Relaxed structures: Sn2GeSi

One point defect at a time was put into Sn2GeSi: Si vacancy (site 3 of 3); Ge vacancy (next to 4 Sn); Sn vacancy (next to 3 Ge and 1 Sn). The perfect cell has 24 atoms. Its lattice was held, and the atoms relaxed.

Sn2GeSi (Cm), relaxed in r2SCAN:
{"group": "Cm", "cell": {"a": 22.171, "b": 4.279, "c": 7.052, "beta": 90.0}, "sites": [["Ge", "2a", 0.0499, 0.5, 0.4264], ["Ge", "2a", 0.0507, 0.5, 0.0752], ["Ge", "2a", 0.2216, 0, 0.4521], ["Si", "2a", 0.2847, 0.5, 0.9532], ["Si", "2a", 0.3863, 0.5, 0.046], ["Si", "2a", 0.4487, 0, 0.5453], ["Sn", "2a", 0.1069, 0, 0.5516], ["Sn", "2a", 0.1083, 0, 0.9517], ["Sn", "2a", 0.2298, 0, 0.0772], ["Sn", "2a", 0.2774, 0.5, 0.5828], ["Sn", "2a", 0.3941, 0.5, 0.4189], ["Sn", "2a", 0.4415, 0, 0.9196]]}

A neutral Si vacancy (site 3 of 3) in Sn2GeSi (Cm), 24-atom cell, relaxed in r2SCAN:
23
Lattice="0 4.279 -7.0525 0 4.279 7.0525 11.0856 -2.1395 0" pbc="T T T"
Sn 4.935 4.296 -4.133
Sn 8.676 2.14 -3.9
Si 1.167 2.164 -3.782
Ge 6.091 2.073 -3.282
Ge 9.981 0.015 -2.991
Ge 9.97 4.265 -2.982
Sn 2.426 4.272 -2.783
Sn 5.792 2.234 -0.605
Sn 5.916 6.407 -0.596
Ge 9.982 0.054 -0.513
Ge 10.002 4.24 -0.495
Si 2.495 -0.031 -0.309
Si 2.958 4.225 -0.098
Si 4.743 0.01 0.32
Sn 8.57 2.159 0.319
Sn 8.69 6.423 0.316
Sn 1.376 2.175 0.608
Sn 1.398 6.323 0.616
Sn 4.793 4.291 2.597
Sn 8.699 2.143 3.16
Si 1.153 2.092 3.263
Ge 6.108 2.233 3.775
Sn 2.333 4.263 4.114

A neutral Si vacancy (site 3 of 3) in Sn2GeSi (Cm), 24-atom cell, relaxed in PBEsol:
23
Lattice="0 4.2688 -7.0204 0 4.2688 7.0204 11.0553 -2.1344 -0.0001" pbc="T T T"
Sn 4.928 4.29 -4.172
Sn 8.627 2.132 -3.889
Si 1.18 2.167 -3.76
Ge 6.044 2.072 -3.253
Ge 9.958 0.014 -2.973
Ge 9.953 4.255 -2.975
Sn 2.452 4.27 -2.754
Sn 5.655 2.349 -0.583
Ge 9.93 0.057 -0.493
Ge 10.004 4.218 -0.487
Sn 5.739 6.203 -0.547
Si 2.49 -0.011 -0.286
Si 3.272 4.235 -0.082
Si 4.758 0.001 0.256
Sn 8.475 2.181 0.3
Sn 8.598 6.372 0.292
Sn 1.411 2.245 0.586
Sn 1.453 6.272 0.61
Sn 4.772 4.273 2.567
Sn 8.642 2.141 3.146
Si 1.168 2.09 3.238
Ge 6.059 2.222 3.794
Sn 2.336 4.256 4.118

A neutral Ge vacancy (next to 4 Sn) in Sn2GeSi (Cm), 24-atom cell, relaxed in r2SCAN:
23
Lattice="0 4.279 -7.0525 0 4.279 7.0525 11.0856 -2.1395 0" pbc="T T T"
Sn 5.035 4.356 -4.137
Sn 8.751 2.161 -3.858
Ge 6.198 2.137 -3.226
Ge 9.912 -0.052 -2.969
Sn 2.337 4.282 -2.99
Ge 9.882 4.375 -2.961
Sn 6.087 6.408 -0.786
Sn 6.014 2.123 -0.595
Ge 9.962 0.038 -0.484
Ge 9.949 4.248 -0.478
Si 2.55 -0.007 -0.336
Si 2.554 4.277 -0.349
Si 4.836 4.302 0.242
Si 4.829 -0.048 0.26
Sn 8.717 6.425 0.366
Sn 8.633 2.139 0.504
Sn 1.322 2.145 0.576
Sn 1.314 6.407 0.564
Sn 5.12 4.165 2.895
Si 1.082 2.182 3.225
Si 1.111 6.374 3.205
Sn 8.22 2.182 3.399
Sn 2.441 4.265 4.069

A neutral Ge vacancy (next to 4 Sn) in Sn2GeSi (Cm), 24-atom cell, relaxed in PBEsol:
23
Lattice="0 4.2688 -7.0204 0 4.2688 7.0204 11.0553 -2.1344 -0.0001" pbc="T T T"
Sn 5.093 4.488 -4.073
Sn 8.7 2.151 -3.836
Ge 6.126 2.133 -3.263
Ge 9.887 -0.072 -2.966
Sn 2.354 4.288 -2.974
Ge 9.831 4.383 -2.95
Sn 6.047 6.389 -0.844
Sn 5.98 2.111 -0.633
Ge 9.937 0.036 -0.484
Ge 9.924 4.234 -0.472
Si 2.568 -0.007 -0.326
Si 2.564 4.265 -0.341
Si 4.843 -0.049 0.29
Si 4.844 4.283 0.26
Sn 8.665 6.409 0.36
Sn 8.583 2.131 0.502
Sn 1.324 2.137 0.579
Sn 1.321 6.394 0.564
Sn 5.179 4.033 2.907
Si 1.068 2.183 3.216
Si 1.132 6.357 3.195
Sn 8.066 2.186 3.392
Sn 2.473 4.242 4.052

A neutral Sn vacancy (next to 3 Ge and 1 Sn) in Sn2GeSi (Cm), 24-atom cell, relaxed in r2SCAN:
23
Lattice="0 4.279 -7.0525 0 4.279 7.0525 11.0856 -2.1395 0" pbc="T T T"
Sn 5.019 4.333 -4.159
Sn 8.597 2.123 -3.984
Si 1.138 2.16 -3.824
Ge 6.095 2.12 -3.179
Ge 10 0.169 -2.9
Ge 9.97 4.09 -2.898
Sn 2.389 4.308 -2.946
Sn 6.014 6.421 -0.799
Sn 5.98 2.135 -0.524
Ge 9.895 0.131 -0.423
Ge 9.879 4.164 -0.423
Si 2.51 -0.009 -0.328
Si 2.511 4.298 -0.315
Sn 8.663 6.43 0.237
Si 4.786 -0.049 0.267
Si 4.79 4.326 0.26
Sn 1.285 2.137 0.574
Sn 1.26 6.433 0.58
Sn 8.536 2.148 0.818
Sn 4.984 4.206 2.887
Si 1.097 2.133 3.219
Ge 6.556 2.134 3.551
Sn 2.356 4.264 4.093

A neutral Sn vacancy (next to 3 Ge and 1 Sn) in Sn2GeSi (Cm), 24-atom cell, relaxed in PBEsol:
23
Lattice="0 4.2688 -7.0204 0 4.2688 7.0204 11.0553 -2.1344 -0.0001" pbc="T T T"
Sn 5.015 4.344 -4.128
Sn 8.577 2.118 -3.965
Si 1.138 2.148 -3.81
Ge 6.073 2.11 -3.162
Ge 9.949 0.125 -2.903
Ge 9.905 4.13 -2.896
Sn 2.37 4.306 -2.936
Sn 5.997 6.406 -0.82
Sn 5.964 2.126 -0.511
Ge 9.85 0.151 -0.419
Ge 9.831 4.14 -0.414
Si 2.501 -0.008 -0.327
Si 2.5 4.29 -0.313
Sn 8.635 6.42 0.234
Si 4.773 -0.058 0.273
Si 4.779 4.32 0.257
Sn 1.273 2.133 0.566
Sn 1.247 6.419 0.573
Sn 8.5 2.144 0.876
Sn 4.999 4.164 2.877
Si 1.079 2.141 3.2
Ge 6.648 2.118 3.509
Sn 2.369 4.248 4.067
